Computed properties of Fe3PtPd2 (Pmmm)

The starting structure is that of FePd (P4/mmm), with 1/3 of the Pd replaced by Pt in one ordered arrangement.

Structure relaxed by PBEsol in our DFT code. Also run on that structure: the hybrid HSE06 (our DFT code). Relaxed separately: the machine-learned potential PET-OMat-S.

Computing times, on virtual CPUs of a shared AMD EPYC server
Method | k-points | One run
PBEsol (our DFT code) | 15×11×5 | 1.9 min on 1 CPU
r2SCAN (VASP) | 15×11×5 | not given
HSE06 (our DFT code) | 14×10×5 | 49 s on 16 CPUs
PET-OMat-S | n/a | under 1 s on 1 CPU
PBEsol+DMFT (w2dynamics) | 14×10×4 | not given
One run is the wall time to compute the 6-atom cell from scratch, at fixed geometry with those k-points, plus any analysis of its bands, orbitals and charges, which differs between methods. DMFT's k-points and times are for primitive cells, which can have fewer atoms, and one run covers its bands and all the iterations of its loop.

HSE06 tends to make a metal's bands too wide and its moments too large, so a GGA is often nearer to measurement. The density of states is a broadened average over interpolated bands, and can be 20% or more from the value at the Fermi level itself. Bulk Fe3PtPd2 was computed with parallel spins. At its relaxed geometry under PBEsol, the lower of two antiparallel starts ends about 60 meV per magnetic atom higher, and no other order was tried.

Property | PBEsol | HSE06 | PET-OMat-S
Formation energy (eV/atom) | −0.091 | n/a | −0.118
Spin moment per atom (μB) | 1.63 | 1.81 | n/a
Volume per atom (Å³) | 13.28 | n/a | 13.05
Bulk modulus (GPa) | 205 | n/a | 80
Density of states at E_F (states/eV per atom) | 0.63 | 0.40 | n/a
Shear modulus (GPa) | 96 | n/a | 122
Debye temperature from elasticity (K) | 397 | n/a | 434
Highest phonon at Γ (cm⁻¹) | 247 | n/a | 255

It has no band gap in PBEsol, and the states at the Fermi level are mainly Fe d. It has none in HSE06 either. The force field EAM disagrees on the shear modulus, giving 57 GPa. Dynamical mean-field theory (PBEsol+DMFT in w2dynamics; U = 6.6 eV and J = 0.82 eV on Fe d; U = 5.1 eV and J = 0.7 eV on Pd d) describes the paramagnet at 600 K. Such results depend on U and J. The paramagnet is a bad metal, in which d electrons of Fe scatter too strongly to form quasiparticles, so it has no mass enhancement. It has unscreened d moments of up to 2.7 μB.

At 0 K, PBEsol finds no imaginary vibration at the zone centre.

{"space_group": "Pmmm (No. 47)", "abc_angstrom": [2.676, 3.709, 8.028], "angles": [90, 90, 90], "sites": [["Fe", "2q", 0, 0, 0.3357], ["Fe", "1a", 0, 0, 0], ["Pd", "2t", 0.5, 0.5, 0.1655], ["Pt", "1h", 0.5, 0.5, 0.5]]}